Crystal record: Ge3SiC (Ima2)

The starting structure is that of Ge (Fd-3m), with 1/5 of the Ge replaced by Si and 1/5 of the Ge replaced by C in one ordered arrangement.

Method
VASP relaxed the cell in r2SCAN, with PBE PAW potentials (C, Si, Ge_d), a 520 eV cutoff, Gaussian smearing of 0.1 eV. A copy was also relaxed with PBEsol (VASP).

Computing times, on virtual CPUs of a shared Intel Xeon server
Method | k-points | One run
r2SCAN (VASP) | 8×8×8 | 3.2 min on 8 CPUs
PBEsol (VASP) | 8×8×8 | 2.8 min on 4 CPUs
TPSS (VASP) | 8×8×8 | 5.5 min on 2 CPUs
One run is the wall time to compute the 10-atom cell from scratch, at fixed geometry with those k-points, plus any analysis of its bands, orbitals and charges, which differs between methods.

A machine-learned potential finds that this structure, once disturbed, distorts and gains at least 257 meV per atom. The formation energy's elemental references include diamond-cubic C. The density of states is a broadened average over interpolated bands, and can be 20% or more from the value at the Fermi level itself.

Structure
The crystal is orthorhombic (Ima2). Its primitive cell in JSON:
{"lattice_angstrom": [[-3.7426, 0.0, 0.0], [0.0, 5.0918, 0.0], [1.8713, -2.5459, -9.3984]], "species": ["C", "C", "Si", "Si", "Ge", "Ge", "Ge", "Ge", "Ge", "Ge"], "fractional": [[0.6957, 0.3491, 0.8914], [0.1957, 0.5422, 0.8914], [0.1222, 0.7304, 0.7444], [0.6222, 0.014, 0.7444], [0.0094, 0.4034, 0.5187], [0.278, 0.8761, 0.056], [0.778, 0.1799, 0.056], [0.8948, 0.5016, 0.2895], [0.3948, 0.7879, 0.2895], [0.5094, 0.1153, 0.5187]]}

Properties
Formation energy (eV/atom): r2SCAN gives 0.546, PBEsol gives 0.535
Volume per atom (Å³): r2SCAN gives 17.91, PBEsol gives 17.63
Density of states at E_F (states/eV per atom): r2SCAN gives 0.08, PBEsol gives 0.14

It has no band gap in r2SCAN, and the states at the Fermi level are mainly Ge p and C p.

Stability
At 0 K, the machine-learned potential PET-OMAD-S finds it unstable, with imaginary vibration at the zone centre (down to 568i cm⁻¹). In r2SCAN it is unstable against its elements.